Relaxed structures: CoPdNi2

Biaxial strain was applied to CoPdNi2 in the (010) plane. Positive strain is tensile. Indices refer to the conventional cell of the ordered crystal (Pmm2). On the hexagonal axes of the simpler crystal in which Co and Pd aren't told apart, (010) is of the type {0001}. The atoms and the rest of the lattice relaxed, so that the only stress is the imposed one.

CoPdNi2 (Pmm2), -2.4% biaxial strain in the (010) plane, spin-polarized, relaxed in PBEsol (VASP):
{"group": "Pmm2", "cell": {"a": 2.5, "b": 4.172, "c": 4.323}, "sites": [["Co", "1c", 0.5, 0, 0.1636], ["Ni", "1b", 0, 0.5, 0.3274], ["Ni", "1d", 0.5, 0.5, 0.8454], ["Pd", "1a", 0, 0, 0.6636]]}

CoPdNi2 (Pmm2), -1.2% biaxial strain in the (010) plane, spin-polarized, relaxed in PBEsol (VASP):
{"group": "Pmm2", "cell": {"a": 2.53, "b": 4.132, "c": 4.376}, "sites": [["Co", "1c", 0.5, 0, 0.1635], ["Ni", "1b", 0, 0.5, 0.3262], ["Ni", "1d", 0.5, 0.5, 0.8472], ["Pd", "1a", 0, 0, 0.6631]]}

CoPdNi2 (Pmm2), +1.2% biaxial strain in the (010) plane, spin-polarized, relaxed in PBEsol (VASP):
{"group": "Pmm2", "cell": {"a": 2.592, "b": 4.054, "c": 4.482}, "sites": [["Co", "1c", 0.5, 0, 0.1635], ["Ni", "1b", 0, 0.5, 0.3228], ["Ni", "1d", 0.5, 0.5, 0.8516], ["Pd", "1a", 0, 0, 0.6621]]}

CoPdNi2 (Pmm2), +2.4% biaxial strain in the (010) plane, spin-polarized, relaxed in PBEsol (VASP):
{"group": "Pmm2", "cell": {"a": 2.622, "b": 4.014, "c": 4.535}, "sites": [["Co", "1c", 0.5, 0, 0.1637], ["Ni", "1b", 0, 0.5, 0.3206], ["Ni", "1d", 0.5, 0.5, 0.8541], ["Pd", "1a", 0, 0, 0.6616]]}

CoPdNi2 (Pmm2), +2.4% biaxial strain in the (010) plane, other dimensions held, spin-polarized, relaxed in PBEsol (VASP):
{"group": "Pmm2", "cell": {"a": 2.622, "b": 4.093, "c": 4.535}, "sites": [["Co", "1c", 0.5, 0, 0.1632], ["Ni", "1b", 0, 0.5, 0.3222], ["Ni", "1d", 0.5, 0.5, 0.8529], ["Pd", "1a", 0, 0, 0.6618]]}
